Ti5In2Sb (I4/mmm)

The starting structure is a calculated one from the Alexandria database (agm005961694).

How was it computed?
Our DFT code relaxed the cell in r2SCAN, with our DFT code's soft PAW datasets, plane waves to 500 eV, Gaussian smearing of 0.1 eV. That geometry also served for the hybrid HSE06 (our DFT code). A copy was also relaxed with PBEsol (our DFT code) and the machine-learned potential PET-OMAD-S.

Computing times, on virtual CPUs of a shared AMD EPYC server
Method | k-points | One run
r2SCAN (our DFT code) | 8×8×8 | 55 s on 1 CPU
r2SCAN (VASP) | 8×8×8 | not given
PBEsol (our DFT code) | 8×8×8 | 39 s on 1 CPU
r2SCAN+SOC (our DFT code) | 8×8×8 | 70 s on 2 CPUs
HSE06 (our DFT code) | 8×8×8 | 70 s on 12 CPUs
HSE12s (our DFT code) | 8×8×8 | 87 s on 12 CPUs
PET-OMAD-S | n/a | under 1 s on 1 CPU
One run is the wall time to compute the 8-atom cell from scratch, at fixed geometry with those k-points, plus any analysis of its bands, orbitals and charges, which differs between methods.

HSE06 tends to make a metal's bands too wide and its moments too large, so a GGA is often nearer to measurement. The density of states is a broadened average over interpolated bands, and can be 20% or more from the value at the Fermi level itself.

What does the calculation predict?
Property | Method and value
Formation energy (eV/atom) | r2SCAN gives −0.356, PBEsol gives −0.336, PET-OMAD-S gives −0.318
Volume per atom (Å³) | r2SCAN gives 18.30, PBEsol gives 17.80, PET-OMAD-S gives 17.82
Bulk modulus (GPa) | PBEsol gives 119, PET-OMAD-S gives 105
Density of states at E_F (states/eV per atom) | r2SCAN gives 0.80, HSE06 gives 0.57, PBEsol gives 0.91
Shear modulus (GPa) | PBEsol gives 63, PET-OMAD-S gives 45
Debye temperature from elasticity (K) | PBEsol gives 383, PET-OMAD-S gives 326
Highest phonon at Γ (cm⁻¹) | PBEsol gives 262, PET-OMAD-S gives 250

It has no band gap in r2SCAN, and the states at the Fermi level are mainly Ti d. It has none in HSE06 or HSE12s either.

What is known of its stability?
At 0 K, PBEsol finds no imaginary vibration at the zone centre.

Where are the atoms?
Tetragonal, I4/mmm (No. 139), with a = 4.171 Å, c = 16.834 Å
Ti 2a (0, 0, 0), 8g (0, 1/2, 0.1200)
In 4e (0, 0, 0.2486)
Sb 2b (0, 0, 1/2)